Monoclinic Ba4PtAg2 from first principles

The starting structure is a calculated one from the Alexandria database (agm005995675).

How was it computed?
The geometry is from r2SCAN (our DFT code, 500 eV cutoff) under symmetry constraints. Single-point runs followed with the hybrid HSE06 (our DFT code). Values from PBEsol (our DFT code) and the machine-learned potential MACE-MPA-0 follow a separate relaxation.

Computing times, on virtual CPUs of a shared AMD EPYC server
Method | k-points | One run
r2SCAN (our DFT code) | 8×8×6 | 81 s on 2 CPUs
r2SCAN (GPAW) | 8×8×6 | not given
PBEsol (our DFT code) | 8×8×6 | 94 s on 1 CPU
r2SCAN+D3(BJ)-ATM (our DFT code) | 8×8×6 | 56 s on 2 CPUs
HSE06 (our DFT code) | 8×8×6 | 54 s on 16 CPUs
HSE12s (our DFT code) | 8×8×6 | 47 s on 16 CPUs
MACE-MPA-0 | n/a | under 1 s on 1 CPU
One run is the wall time to compute the 7-atom cell from scratch, at fixed geometry with those k-points, plus any analysis of its bands, orbitals and charges, which differs between methods.

HSE06 tends to make a metal's bands too wide and its moments too large, so a GGA is often nearer to measurement. The density of states is a broadened average over interpolated bands, and can be 20% or more from the value at the Fermi level itself.

What does the calculation predict?
Property | r2SCAN | HSE06 | PBEsol | MACE-MPA-0
Formation energy (eV/atom) | −0.438 | n/a | −0.372 | −0.410
Volume per atom (Å³) | 40.02 | n/a | 37.36 | 40.85
Bulk modulus (GPa) | n/a | n/a | 23 | 18
Density of states at E_F (states/eV per atom) | 0.57 | 0.49 | 0.59 | n/a
Shear modulus (GPa) | n/a | n/a | 12 | 10
Debye temperature from elasticity (K) | n/a | n/a | 138 | 128
Highest phonon at Γ (cm⁻¹) | n/a | n/a | 117 | 104

It has no band gap in r2SCAN. It has none in HSE06 or HSE12s either.

What is known of its stability?
At 0 K, PBEsol finds no imaginary vibration at the zone centre.

Where are the atoms?
The crystal is monoclinic (C2/m). Its primitive cell in extended XYZ format, in Å:
7
Lattice="8.4822 -2.3941 -0.0155 8.4822 2.3941 -0.0155 -1.462 0 6.9" pbc="T T T"
Ag 3.498 0 2.649
Ag 12.005 0 4.22
Ba 1.387 0 5.607
Ba 14.115 0 1.262
Ba 6.017 0 5.07
Ba 9.486 0 1.799
Pt 0 0 0